Relaxed structures: Hg2Zn2Se2TeS

In Hg2Zn2Se2TeS, every Hg atom was replaced by Cd or Pb. Each began in the structure of Hg2Zn2Se2TeS, and the atoms and the lattice relaxed within its symmetry.

Hg2Zn2Se2TeS (P3m1), relaxed in PBEsol (our DFT code):
{"group": "P3m1", "cell": {"a": 4.16, "c": 13.838}, "sites": [["Hg", "1c", "2/3", "1/3", 0.2413], ["Hg", "1c", "2/3", "1/3", 0.7706], ["S", "1a", 0, 0, 0.1783], ["Se", "1c", "2/3", "1/3", 0.4326], ["Se", "1c", "2/3", "1/3", 0.9585], ["Te", "1a", 0, 0, 0.6739], ["Zn", "1a", 0, 0, 0.0108], ["Zn", "1a", 0, 0, 0.4841]]}

Hg2Zn2Se2TeS (P3m1), relaxed in r2SCAN (our DFT code):
{"group": "P3m1", "cell": {"a": 4.189, "c": 13.959}, "sites": [["Hg", "1c", "2/3", "1/3", 0.2418], ["Hg", "1c", "2/3", "1/3", 0.7707], ["S", "1a", 0, 0, 0.1776], ["Se", "1c", "2/3", "1/3", 0.4327], ["Se", "1c", "2/3", "1/3", 0.9584], ["Te", "1a", 0, 0, 0.6737], ["Zn", "1a", 0, 0, 0.0108], ["Zn", "1a", 0, 0, 0.4844]]}

Hg2Zn2Se2TeS (P3m1), relaxed in optB88-vdW (SIESTA):
{"group": "P3m1", "cell": {"a": 4.259, "c": 14.132}, "sites": [["Hg", "1c", "2/3", "1/3", 0.24], ["Hg", "1c", "2/3", "1/3", 0.7701], ["S", "1a", 0, 0, 0.1795], ["Se", "1c", "2/3", "1/3", 0.4315], ["Se", "1c", "2/3", "1/3", 0.9588], ["Te", "1a", 0, 0, 0.6742], ["Zn", "1a", 0, 0, 0.0122], ["Zn", "1a", 0, 0, 0.4837]]}

Cd2Zn2Se2TeS (P3m1), relaxed in PBEsol (our DFT code):
{"group": "P3m1", "cell": {"a": 4.147, "c": 13.784}, "sites": [["Cd", "1c", "2/3", "1/3", 0.2402], ["Cd", "1c", "2/3", "1/3", 0.7693], ["S", "1a", 0, 0, 0.1802], ["Se", "1c", "2/3", "1/3", 0.4316], ["Se", "1c", "2/3", "1/3", 0.9583], ["Te", "1a", 0, 0, 0.6745], ["Zn", "1a", 0, 0, 0.0119], ["Zn", "1a", 0, 0, 0.4841]]}

Cd2Zn2Se2TeS (P3m1), relaxed in r2SCAN (our DFT code):
{"group": "P3m1", "cell": {"a": 4.183, "c": 13.88}, "sites": [["Cd", "1c", "2/3", "1/3", 0.2401], ["Cd", "1c", "2/3", "1/3", 0.7689], ["S", "1a", 0, 0, 0.1799], ["Se", "1c", "2/3", "1/3", 0.4316], ["Se", "1c", "2/3", "1/3", 0.9584], ["Te", "1a", 0, 0, 0.6745], ["Zn", "1a", 0, 0, 0.012], ["Zn", "1a", 0, 0, 0.4846]]}

Cd2Zn2Se2TeS (P3m1), relaxed in optB88-vdW (SIESTA):
{"group": "P3m1", "cell": {"a": 4.237, "c": 14.075}, "sites": [["Cd", "1c", "2/3", "1/3", 0.2398], ["Cd", "1c", "2/3", "1/3", 0.7693], ["S", "1a", 0, 0, 0.1807], ["Se", "1c", "2/3", "1/3", 0.4308], ["Se", "1c", "2/3", "1/3", 0.9583], ["Te", "1a", 0, 0, 0.6752], ["Zn", "1a", 0, 0, 0.0121], ["Zn", "1a", 0, 0, 0.4838]]}

Pb2Zn2Se2TeS (P3m1), unstable to distortion according to a learned potential, relaxed in r2SCAN (our DFT code):
{"group": "P3m1", "cell": {"a": 4.101, "c": 16.689}, "sites": [["Pb", "1c", "2/3", "1/3", 0.2427], ["Pb", "1c", "2/3", "1/3", 0.7653], ["S", "1a", 0, 0, 0.1601], ["Se", "1c", "2/3", "1/3", 0.4507], ["Se", "1c", "2/3", "1/3", 0.9727], ["Te", "1a", 0, 0, 0.6567], ["Zn", "1a", 0, 0, 0.0124], ["Zn", "1a", 0, 0, 0.4896]]}

Pb2Zn2Se2TeS (P3m1), unstable to distortion according to a learned potential, relaxed in optB88-vdW (SIESTA):
{"group": "P3m1", "cell": {"a": 4.184, "c": 16.574}, "sites": [["Pb", "1c", "2/3", "1/3", 0.2455], ["Pb", "1c", "2/3", "1/3", 0.7691], ["S", "1a", 0, 0, 0.161], ["Se", "1c", "2/3", "1/3", 0.4463], ["Se", "1c", "2/3", "1/3", 0.969], ["Te", "1a", 0, 0, 0.6579], ["Zn", "1a", 0, 0, 0.0123], ["Zn", "1a", 0, 0, 0.489]]}

Cd2Zn2Se2TeS (P3m1), held on the lattice of Hg2Zn2Se2TeS, relaxed in PBEsol (our DFT code):
{"group": "P3m1", "cell": {"a": 4.16, "c": 13.838}, "sites": [["Cd", "1c", "2/3", "1/3", 0.2401], ["Cd", "1c", "2/3", "1/3", 0.7692], ["S", "1a", 0, 0, 0.1801], ["Se", "1c", "2/3", "1/3", 0.4315], ["Se", "1c", "2/3", "1/3", 0.9581], ["Te", "1a", 0, 0, 0.6747], ["Zn", "1a", 0, 0, 0.012], ["Zn", "1a", 0, 0, 0.4843]]}

Cd2Zn2Se2TeS (P3m1), held on the lattice of Hg2Zn2Se2TeS, relaxed in r2SCAN (our DFT code):
{"group": "P3m1", "cell": {"a": 4.189, "c": 13.961}, "sites": [["Cd", "1c", "2/3", "1/3", 0.2403], ["Cd", "1c", "2/3", "1/3", 0.7689], ["S", "1a", 0, 0, 0.1796], ["Se", "1c", "2/3", "1/3", 0.4314], ["Se", "1c", "2/3", "1/3", 0.9581], ["Te", "1a", 0, 0, 0.6746], ["Zn", "1a", 0, 0, 0.0122], ["Zn", "1a", 0, 0, 0.485]]}

Cd2Zn2Se2TeS (P3m1), held on the lattice of Hg2Zn2Se2TeS, relaxed in optB88-vdW (SIESTA):
{"group": "P3m1", "cell": {"a": 4.259, "c": 14.131}, "sites": [["Cd", "1c", "2/3", "1/3", 0.2395], ["Cd", "1c", "2/3", "1/3", 0.769], ["S", "1a", 0, 0, 0.1808], ["Se", "1c", "2/3", "1/3", 0.4306], ["Se", "1c", "2/3", "1/3", 0.9584], ["Te", "1a", 0, 0, 0.6755], ["Zn", "1a", 0, 0, 0.0124], ["Zn", "1a", 0, 0, 0.4838]]}
